Relaxed structures: Rh3CuZn2

Films of Rh3CuZn2 with (010) faces were cut to different thicknesses. Each has the bulk's composition, and bare surfaces. Indices refer to the conventional cell of the ordered crystal (Cmmm). On the cubic axes of the simpler crystal in which Cu and Zn aren't told apart, (010) is of the type {110}. The in-plane lattice was held at the bulk's, and all atoms relaxed.

Rh3CuZn2 (Cmmm), relaxed in PBEsol:
{"group": "Cmmm", "cell": {"a": 4.193, "b": 12.578, "c": 5.893}, "sites": [["Cu", "4i", 0, 0.1666, 0], ["Rh", "4k", 0, 0, 0.2495], ["Rh", "8n", 0, 0.3324, 0.2467], ["Zn", "2b", 0, 0.5, 0], ["Zn", "2c", 0, 0.5, 0.5], ["Zn", "4j", 0, 0.1666, 0.5]]}

The (010) surface of Rh3CuZn2 (Cmmm), 6.3 Å film, relaxed in r2SCAN:
12
Lattice="5.9181 0 0 0 4.2126 0 0 0 17.2165" pbc="T T F"
Zn 2.959 2.106 6.424
Cu 0 2.106 6.494
Rh 1.445 0 6.575
Rh 4.473 0 6.575
Zn 0 0 8.608
Zn 2.959 0 8.608
Rh 1.498 2.106 8.608
Rh 4.42 2.106 8.608
Rh 1.445 0 10.641
Rh 4.473 0 10.641
Cu 0 2.106 10.723
Zn 2.959 2.106 10.793

The (010) surface of Rh3CuZn2 (Cmmm), 6.3 Å film, relaxed in PBEsol:
12
Lattice="5.893 0 0 0 4.1935 0 0 0 17.2165" pbc="T T F"
Zn 2.946 2.097 6.415
Cu 0 2.097 6.501
Rh 1.441 0 6.588
Rh 4.452 0 6.588
Zn 0 0 8.608
Zn 2.946 0 8.608
Rh 1.492 2.097 8.608
Rh 4.401 2.097 8.608
Rh 1.441 0 10.629
Rh 4.452 0 10.629
Cu 0 2.097 10.715
Zn 2.946 2.097 10.801

The (010) surface of Rh3CuZn2 (Cmmm), 12.6 Å film, relaxed in r2SCAN:
24
Lattice="5.9181 0 0 0 4.2126 0 0 0 23.5056" pbc="T T F"
Cu 0 2.106 6.421
Zn 2.959 2.106 6.36
Rh 1.447 0 6.607
Rh 4.471 0 6.607
Rh 1.482 2.106 8.523
Rh 4.436 2.106 8.523
Zn 0 0 8.69
Zn 2.959 0 8.663
Cu 0 2.106 10.637
Zn 2.959 2.106 10.635
Rh 1.465 0 10.773
Rh 4.453 0 10.773
Rh 1.465 2.106 12.733
Rh 4.453 2.106 12.733
Cu 0 0 12.869
Zn 2.959 0 12.871
Zn 0 2.106 14.815
Zn 2.959 2.106 14.842
Rh 1.482 0 14.982
Rh 4.436 0 14.982
Rh 1.447 2.106 16.898
Rh 4.471 2.106 16.898
Cu 0 0 17.085
Zn 2.959 0 17.146

The (010) surface of Rh3CuZn2 (Cmmm), 12.6 Å film, relaxed in PBEsol:
24
Lattice="5.893 0 0 0 4.1935 0 0 0 23.5056" pbc="T T F"
Zn 2.946 2.097 6.33
Cu 0 2.097 6.405
Rh 1.444 0 6.648
Rh 4.449 0 6.648
Rh 1.474 2.097 8.498
Rh 4.419 2.097 8.498
Zn 0 0 8.729
Zn 2.946 0 8.705
Cu 0 2.097 10.602
Zn 2.946 2.097 10.604
Rh 1.454 0 10.811
Rh 4.439 0 10.811
Rh 1.454 2.097 12.694
Rh 4.439 2.097 12.694
Cu 0 0 12.904
Zn 2.946 0 12.902
Zn 0 2.097 14.776
Zn 2.946 2.097 14.8
Rh 1.474 0 15.008
Rh 4.419 0 15.008
Rh 1.444 2.097 16.857
Rh 4.449 2.097 16.857
Cu 0 0 17.1
Zn 2.946 0 17.175

The (010) surface of Rh3CuZn2 (Cmmm), 18.9 Å film, relaxed in r2SCAN:
36
Lattice="5.9181 0 0 0 4.2126 0 0 0 29.7947" pbc="T T F"
Cu 0 2.106 6.427
Zn 2.959 2.106 6.371
Rh 1.447 0 6.576
Rh 4.471 0 6.576
Rh 1.484 2.106 8.539
Rh 4.434 2.106 8.539
Zn 0 0 8.646
Zn 2.959 0 8.622
Rh 1.465 0 10.72
Rh 4.453 0 10.72
Cu 0 2.106 10.658
Zn 2.959 2.106 10.664
Cu 0 0 12.8
Zn 2.959 0 12.808
Rh 1.46 2.106 12.768
Rh 4.459 2.106 12.768
Rh 1.476 0 14.897
Rh 4.442 0 14.897
Zn 0 2.106 14.897
Zn 2.959 2.106 14.897
Cu 0 0 16.995
Zn 2.959 0 16.987
Rh 1.46 2.106 17.027
Rh 4.459 2.106 17.027
Rh 1.465 0 19.075
Rh 4.453 0 19.075
Cu 0 2.106 19.137
Zn 2.959 2.106 19.131
Zn 0 0 21.149
Zn 2.959 0 21.173
Rh 1.484 2.106 21.255
Rh 4.434 2.106 21.255
Rh 1.447 0 23.219
Rh 4.471 0 23.219
Cu 0 2.106 23.368
Zn 2.959 2.106 23.424

The (010) surface of Rh3CuZn2 (Cmmm), 18.9 Å film, relaxed in PBEsol:
36
Lattice="5.893 0 0 0 4.1935 0 0 0 29.7947" pbc="T T F"
Cu 0 2.097 6.443
Zn 2.946 2.097 6.372
Rh 1.444 0 6.627
Rh 4.449 0 6.627
Rh 1.477 2.097 8.548
Rh 4.416 2.097 8.548
Zn 0 0 8.687
Zn 2.946 0 8.666
Cu 0 2.097 10.658
Zn 2.946 2.097 10.667
Rh 1.456 0 10.753
Rh 4.437 0 10.753
Cu 0 0 12.82
Zn 2.946 0 12.823
Rh 1.45 2.097 12.767
Rh 4.443 2.097 12.767
Rh 1.469 0 14.897
Rh 4.424 0 14.897
Zn 0 2.097 14.897
Zn 2.946 2.097 14.897
Cu 0 0 16.975
Zn 2.946 0 16.972
Rh 1.45 2.097 17.028
Rh 4.443 2.097 17.028
Rh 1.456 0 19.042
Rh 4.437 0 19.042
Cu 0 2.097 19.136
Zn 2.946 2.097 19.127
Zn 0 0 21.108
Zn 2.946 0 21.129
Rh 1.477 2.097 21.247
Rh 4.416 2.097 21.247
Rh 1.444 0 23.168
Rh 4.449 0 23.168
Cu 0 2.097 23.351
Zn 2.946 2.097 23.423
